Relaxed structures: Pd6ZnSi

Films of Pd6ZnSi with (100) faces were cut to different thicknesses. Each has the bulk's composition, and bare surfaces. Indices refer to the conventional cell of the ordered crystal (I4/mmm). The in-plane lattice was held at the bulk's, and all atoms relaxed.

Pd6ZnSi (I4/mmm), relaxed in PBEsol:
{"group": "I4/mmm", "cell": {"a": 4.035, "c": 13.72}, "sites": [["Pd", "4e", 0, 0, 0.2509], ["Pd", "8g", 0, 0.5, 0.1101], ["Si", "2b", 0, 0, 0.5], ["Zn", "2a", 0, 0, 0]]}

The (100) surface of Pd6ZnSi (I4/mmm), 4.0 Å film, relaxed in r2SCAN:
16
Lattice="13.7674 0 0 0 4.0689 0 0 0 15.0177" pbc="T T F"
Zn 6.884 2.034 6.031
Pd 5.412 0 6.489
Pd 8.355 0 6.489
Pd 1.384 0 6.643
Pd 12.383 0 6.643
Pd 3.418 2.034 6.59
Pd 10.349 2.034 6.59
Si 0 2.034 6.663
Pd 3.466 0 8.428
Si 6.884 0 8.354
Pd 10.302 0 8.428
Pd 5.499 2.034 8.375
Pd 8.268 2.034 8.375
Pd 1.471 2.034 8.529
Pd 12.296 2.034 8.529
Zn 0 0 8.987

The (100) surface of Pd6ZnSi (I4/mmm), 4.0 Å film, relaxed in PBEsol:
16
Lattice="13.7201 0 0 0 4.0355 0 0 0 15.0177" pbc="T T F"
Zn 6.86 2.018 6.027
Pd 5.377 0 6.498
Pd 8.343 0 6.498
Pd 3.404 2.018 6.597
Pd 10.316 2.018 6.597
Pd 1.386 0 6.66
Pd 12.334 0 6.66
Si 0 2.018 6.659
Pd 3.456 0 8.42
Si 6.86 0 8.359
Pd 10.264 0 8.42
Pd 5.474 2.018 8.358
Pd 8.246 2.018 8.358
Pd 1.483 2.018 8.52
Pd 12.237 2.018 8.52
Zn 0 0 8.99

The (100) surface of Pd6ZnSi (I4/mmm), 6.1 Å film, relaxed in r2SCAN:
24
Lattice="13.7674 0 0 0 4.0689 0 0 0 17.0355" pbc="T T F"
Zn 6.884 2.034 6.143
Pd 1.414 0 6.451
Pd 12.353 0 6.451
Si 0 2.034 6.499
Pd 5.424 0 6.629
Pd 8.343 0 6.629
Pd 3.456 2.034 6.593
Pd 10.311 2.034 6.593
Zn 0 0 8.518
Pd 3.402 0 8.518
Si 6.884 0 8.518
Pd 10.365 0 8.518
Pd 1.494 2.034 8.518
Pd 5.459 2.034 8.518
Pd 8.309 2.034 8.518
Pd 12.273 2.034 8.518
Pd 5.424 0 10.407
Pd 8.343 0 10.407
Pd 3.456 2.034 10.443
Pd 10.311 2.034 10.443
Si 0 2.034 10.537
Pd 1.414 0 10.584
Pd 12.353 0 10.584
Zn 6.884 2.034 10.893

The (100) surface of Pd6ZnSi (I4/mmm), 6.1 Å film, relaxed in PBEsol:
24
Lattice="13.7201 0 0 0 4.0355 0 0 0 17.0355" pbc="T T F"
Zn 6.86 2.018 6.16
Pd 1.422 0 6.471
Pd 12.299 0 6.471
Si 0 2.018 6.499
Pd 5.385 0 6.644
Pd 8.335 0 6.644
Pd 3.447 2.018 6.619
Pd 10.273 2.018 6.619
Zn 0 0 8.518
Pd 3.388 0 8.518
Si 6.86 0 8.518
Pd 10.332 0 8.518
Pd 1.497 2.018 8.518
Pd 5.437 2.018 8.518
Pd 8.283 2.018 8.518
Pd 12.223 2.018 8.518
Pd 5.385 0 10.391
Pd 8.335 0 10.391
Pd 3.447 2.018 10.417
Pd 10.273 2.018 10.417
Si 0 2.018 10.537
Pd 1.422 0 10.564
Pd 12.299 0 10.564
Zn 6.86 2.018 10.876

The (100) surface of Pd6ZnSi (I4/mmm), 8.1 Å film, relaxed in r2SCAN:
32
Lattice="13.7674 0 0 0 4.0689 0 0 0 19.0532" pbc="T T F"
Zn 6.884 2.034 6.115
Pd 1.413 0 6.49
Pd 12.354 0 6.49
Si 0 2.034 6.523
Pd 5.41 0 6.579
Pd 8.357 0 6.579
Pd 3.389 2.034 6.578
Pd 10.378 2.034 6.578
Pd 5.415 2.034 8.44
Pd 8.353 2.034 8.44
Pd 3.412 0 8.514
Si 6.884 0 8.46
Pd 10.355 0 8.514
Zn 0 0 8.552
Pd 1.487 2.034 8.571
Pd 12.28 2.034 8.571
Pd 5.396 0 10.483
Pd 8.371 0 10.483
Pd 3.471 2.034 10.539
Zn 6.884 2.034 10.501
Pd 10.296 2.034 10.539
Pd 1.469 0 10.613
Pd 12.298 0 10.613
Si 0 2.034 10.593
Pd 3.494 0 12.475
Si 6.884 0 12.53
Pd 10.273 0 12.475
Pd 1.473 2.034 12.475
Pd 12.294 2.034 12.475
Pd 5.47 2.034 12.563
Pd 8.297 2.034 12.563
Zn 0 0 12.938

The (100) surface of Pd6ZnSi (I4/mmm), 8.1 Å film, relaxed in PBEsol:
32
Lattice="13.7201 0 0 0 4.0355 0 0 0 19.0532" pbc="T T F"
Zn 6.86 2.018 6.139
Pd 1.418 0 6.523
Pd 12.302 0 6.523
Si 0 2.018 6.531
Pd 5.37 0 6.606
Pd 8.35 0 6.606
Pd 3.379 2.018 6.606
Pd 10.342 2.018 6.606
Pd 5.382 2.018 8.448
Pd 8.338 2.018 8.448
Pd 3.401 0 8.522
Si 6.86 0 8.469
Pd 10.32 0 8.522
Zn 0 0 8.568
Pd 1.494 2.018 8.577
Pd 12.226 2.018 8.577
Pd 5.366 0 10.476
Pd 8.354 0 10.476
Pd 3.46 2.018 10.531
Zn 6.86 2.018 10.486
Pd 10.261 2.018 10.531
Pd 1.478 0 10.605
Pd 12.242 0 10.605
Si 0 2.018 10.584
Pd 3.481 0 12.448
Pd 10.239 0 12.448
Pd 1.49 2.018 12.447
Pd 12.23 2.018 12.447
Si 6.86 0 12.522
Pd 5.442 2.018 12.53
Pd 8.278 2.018 12.53
Zn 0 0 12.915

The (100) surface of Pd6ZnSi (I4/mmm), 10.1 Å film, relaxed in r2SCAN:
40
Lattice="13.7674 0 0 0 4.0689 0 0 0 21.0709" pbc="T T F"
Zn 6.884 2.034 6.12
Pd 1.421 0 6.451
Pd 12.347 0 6.451
Si 0 2.034 6.493
Pd 5.425 0 6.596
Pd 8.342 0 6.596
Pd 3.428 2.034 6.574
Pd 10.339 2.034 6.574
Zn 0 0 8.499
Pd 3.434 0 8.502
Si 6.884 0 8.486
Pd 10.334 0 8.502
Pd 1.496 2.034 8.523
Pd 5.42 2.034 8.48
Pd 8.348 2.034 8.48
Pd 12.271 2.034 8.523
Pd 1.501 0 10.535
Pd 5.393 0 10.535
Pd 8.374 0 10.535
Pd 12.267 0 10.535
Si 0 2.034 10.535
Pd 3.451 2.034 10.535
Zn 6.884 2.034 10.535
Pd 10.316 2.034 10.535
Pd 1.496 2.034 12.548
Pd 12.271 2.034 12.548
Zn 0 0 12.572
Pd 3.434 0 12.569
Si 6.884 0 12.585
Pd 10.334 0 12.569
Pd 5.42 2.034 12.591
Pd 8.348 2.034 12.591
Pd 5.425 0 14.475
Pd 8.342 0 14.475
Pd 3.428 2.034 14.496
Pd 10.339 2.034 14.496
Pd 1.421 0 14.62
Pd 12.347 0 14.62
Si 0 2.034 14.578
Zn 6.884 2.034 14.951

The (100) surface of Pd6ZnSi (I4/mmm), 10.1 Å film, relaxed in PBEsol:
40
Lattice="13.7201 0 0 0 4.0355 0 0 0 21.0709" pbc="T T F"
Zn 6.86 2.018 6.147
Pd 1.426 0 6.495
Pd 12.294 0 6.495
Si 0 2.018 6.513
Pd 5.388 0 6.627
Pd 8.332 0 6.627
Pd 3.417 2.018 6.61
Pd 10.303 2.018 6.61
Zn 0 0 8.525
Pd 3.424 0 8.519
Si 6.86 0 8.501
Pd 10.296 0 8.519
Pd 1.506 2.018 8.541
Pd 5.391 2.018 8.495
Pd 8.329 2.018 8.495
Pd 12.214 2.018 8.541
Pd 1.513 0 10.535
Pd 5.363 0 10.535
Pd 8.357 0 10.535
Pd 12.207 0 10.535
Si 0 2.018 10.535
Pd 3.445 2.018 10.535
Zn 6.86 2.018 10.535
Pd 10.275 2.018 10.535
Zn 0 0 12.546
Pd 1.506 2.018 12.53
Pd 12.214 2.018 12.53
Pd 3.424 0 12.552
Si 6.86 0 12.57
Pd 10.296 0 12.552
Pd 5.391 2.018 12.575
Pd 8.329 2.018 12.575
Pd 5.388 0 14.444
Pd 8.332 0 14.444
Pd 3.417 2.018 14.461
Pd 10.303 2.018 14.461
Pd 1.426 0 14.576
Pd 12.294 0 14.576
Si 0 2.018 14.558
Zn 6.86 2.018 14.924
